Relaxed structures: KMgSbCl6

In KMgSbCl6, every Sb atom was replaced by P, As or Bi. Each began in the structure of KMgSbCl6, and the atoms and the lattice relaxed within its symmetry.

KMgSbCl6 (P312), relaxed in r2SCAN (our DFT code):
{"group": "P312", "cell": {"a": 6.728, "c": 6.821}, "sites": [["Cl", "6l", 0.0172, 0.3762, 0.2851], ["K", "1a", 0, 0, 0], ["Mg", "1d", "1/3", "2/3", 0.5], ["Sb", "1f", "2/3", "1/3", 0.5]]}

KMgSbCl6 (P312), relaxed in PBEsol+D3 (GPAW):
{"group": "P312", "cell": {"a": 6.672, "c": 6.439}, "sites": [["Cl", "6l", 0.0172, 0.3825, 0.2716], ["K", "1a", 0, 0, 0], ["Mg", "1d", "1/3", "2/3", 0.5], ["Sb", "1f", "2/3", "1/3", 0.5]]}

KMgSbCl6 (P312), relaxed in r2SCAN+D3(BJ)-ATM (our DFT code):
{"group": "P312", "cell": {"a": 6.713, "c": 6.655}, "sites": [["Cl", "6l", 0.0175, 0.3775, 0.2796], ["K", "1a", 0, 0, 0], ["Mg", "1d", "1/3", "2/3", 0.5], ["Sb", "1f", "2/3", "1/3", 0.5]]}

KMgPCl6 (P312), relaxed in PBEsol (our DFT code):
{"group": "P312", "cell": {"a": 6.341, "c": 6.945}, "sites": [["Cl", "6l", 0.3727, 0.0095, 0.2992], ["K", "1a", 0, 0, 0], ["Mg", "1d", "1/3", "2/3", 0.5], ["P", "1f", "2/3", "1/3", 0.5]]}

KMgPCl6 (P312), relaxed in PBEsol+D3 (GPAW):
{"group": "P312", "cell": {"a": 6.309, "c": 6.673}, "sites": [["Cl", "6l", 0.3749, 0.0084, 0.2903], ["K", "1a", 0, 0, 0], ["Mg", "1d", "1/3", "2/3", 0.5], ["P", "1f", "2/3", "1/3", 0.5]]}

KMgAsCl6 (P312), relaxed in PBEsol (our DFT code):
{"group": "P312", "cell": {"a": 6.453, "c": 6.922}, "sites": [["As", "1f", "2/3", "1/3", 0.5], ["Cl", "6l", 0, 0.3686, 0.294], ["K", "1a", 0, 0, 0], ["Mg", "1d", "1/3", "2/3", 0.5]]}

KMgAsCl6 (P312), relaxed in PBEsol+D3 (GPAW):
{"group": "P312", "cell": {"a": 6.429, "c": 6.593}, "sites": [["As", "1f", "2/3", "1/3", 0.5], ["Cl", "6l", 0.0008, 0.3735, 0.2827], ["K", "1a", 0, 0, 0], ["Mg", "1d", "1/3", "2/3", 0.5]]}

KMgBiCl6 (P312), relaxed in PBEsol (our DFT code):
{"group": "P312", "cell": {"a": 6.769, "c": 6.794}, "sites": [["Bi", "1f", "2/3", "1/3", 0.5], ["Cl", "6l", 0.0229, 0.3789, 0.2828], ["K", "1a", 0, 0, 0], ["Mg", "1d", "1/3", "2/3", 0.5]]}

KMgBiCl6 (P312), relaxed in PBEsol+D3 (GPAW):
{"group": "P312", "cell": {"a": 6.76, "c": 6.394}, "sites": [["Bi", "1f", "2/3", "1/3", 0.5], ["Cl", "6l", 0.0234, 0.3846, 0.2685], ["K", "1a", 0, 0, 0], ["Mg", "1d", "1/3", "2/3", 0.5]]}

KMgBiCl6 (P312), relaxed in r2SCAN+D3(BJ)-ATM (our DFT code):
{"group": "P312", "cell": {"a": 6.797, "c": 6.61}, "sites": [["Bi", "1f", "2/3", "1/3", 0.5], ["Cl", "6l", 0.0231, 0.3798, 0.2765], ["K", "1a", 0, 0, 0], ["Mg", "1d", "1/3", "2/3", 0.5]]}

KMgAsCl6 (P312), held on the lattice of KMgSbCl6, relaxed in r2SCAN (our DFT code):
{"group": "P312", "cell": {"a": 6.729, "c": 6.82}, "sites": [["As", "1f", "2/3", "1/3", 0.5], ["Cl", "6l", 0.3765, 0.0013, 0.2934], ["K", "1a", 0, 0, 0], ["Mg", "1d", "1/3", "2/3", 0.5]]}

KMgAsCl6 (P312), held on the lattice of KMgSbCl6, relaxed in PBEsol (our DFT code):
{"group": "P312", "cell": {"a": 6.687, "c": 6.831}, "sites": [["As", "1f", "2/3", "1/3", 0.5], ["Cl", "6l", 0.3773, 0.0018, 0.2944], ["K", "1a", 0, 0, 0], ["Mg", "1d", "1/3", "2/3", 0.5]]}

KMgAsCl6 (P312), held on the lattice of KMgSbCl6, relaxed in PBEsol+D3 (GPAW):
{"group": "P312", "cell": {"a": 6.672, "c": 6.44}, "sites": [["As", "1f", "2/3", "1/3", 0.5], ["Cl", "6l", 0.3818, 0.001, 0.2807], ["K", "1a", 0, 0, 0], ["Mg", "1d", "1/3", "2/3", 0.5]]}
